Relaxed structures: Fe2O3

Films of Fe2O3 with (0001) faces were cut to different thicknesses. Each has the bulk's composition, and bare surfaces. The in-plane lattice was held at the bulk's, and all atoms relaxed.

The (0001) surface of Fe2O3 (R-3c), 6.6 Å film, spin-polarized, relaxed in PBEsol (VASP):
15
Lattice="4.7109 0 0 -2.3554 4.0798 0 0 0 19.2849" pbc="T T F"
Fe 0 2.72 7.061
O 1.446 0.16 7.393
O 3.85 1.172 7.393
O 1.771 2.748 7.393
Fe 2.355 1.36 8.432
Fe 0 0 8.573
O 3.127 0.024 9.642
O 0.812 1.36 9.642
O 3.127 2.696 9.642
Fe 0 2.72 10.712
Fe 2.355 1.36 10.853
O -0.861 1.547 11.892
O 1.446 2.56 11.892
O -0.585 4.052 11.892
Fe 0 0 12.224

The (0001) surface of Fe2O3 (R-3c), 8.8 Å film, spin-polarized, relaxed in PBEsol (VASP):
20
Lattice="4.7109 0 0 -2.3554 4.0798 0 0 0 21.4875" pbc="T T F"
Fe 0 2.72 6.983
O 1.449 0.142 7.404
O 3.864 1.184 7.404
O 1.754 2.754 7.404
Fe 2.355 1.36 8.428
Fe 0 0 8.578
O 3.112 0.049 9.635
O 0.842 1.36 9.635
O 3.112 2.67 9.635
Fe 0 2.72 10.599
Fe 2.355 1.36 10.889
O -0.757 1.409 11.852
O 1.513 2.72 11.852
O -0.756 4.03 11.852
Fe 0 0 12.91
Fe 0 2.72 13.059
O 0.602 1.326 14.084
O -1.508 2.896 14.084
O 0.906 3.938 14.084
Fe 2.355 1.36 14.504
